Relaxed structures: Sr2ZrTiO6

In Sr2ZrTiO6, every Zr atom was replaced by Sn, Hf or Pb. Each began in the structure of Sr2ZrTiO6, and the atoms and the lattice relaxed within its symmetry.

Sr2HfTiO6 (P4mm), unstable to distortion according to a learned potential, relaxed in PBEsol (VASP):
{"group": "P4mm", "cell": {"a": 4.007, "c": 8.0}, "sites": [["Hf", "1a", 0, 0, 0.746], ["O", "1a", 0, 0, 0.4794], ["O", "1a", 0, 0, 0.9989], ["O", "2c", 0, 0.5, 0.2387], ["O", "2c", 0, 0.5, 0.7282], ["Sr", "1b", 0.5, 0.5, 0.0162], ["Sr", "1b", 0.5, 0.5, 0.4904], ["Ti", "1a", 0, 0, 0.2472]]}

Sr2PbTiO6 (P4mm), relaxed in PBEsol (VASP):
{"group": "P4mm", "cell": {"a": 3.931, "c": 9.083}, "sites": [["O", "1a", 0, 0, 0.4598], ["O", "1a", 0, 0, 0.9998], ["O", "2c", 0, 0.5, 0.2367], ["O", "2c", 0, 0.5, 0.6869], ["Pb", "1a", 0, 0, 0.7683], ["Sr", "1b", 0.5, 0.5, 0.0633], ["Sr", "1b", 0.5, 0.5, 0.5059], ["Ti", "1a", 0, 0, 0.2676]]}
